Relaxed structures: CoPdNi

In CoPdNi, every Ni atom was replaced by Mn, Fe, Cu or Pt. Each began in the structure of CoPdNi, and the atoms and the lattice relaxed within its symmetry.

CoPdPt (Imm2), held on the lattice of CoPdNi, spin-polarized, relaxed in PBEsol (VASP):
{"group": "Imm2", "cell": {"a": 2.59, "b": 3.539, "c": 7.801}, "sites": [["Co", "2a", 0, 0, 0.334], ["Pd", "2a", 0, 0, 0.6716], ["Pt", "2a", 0, 0, 0.9944]]}
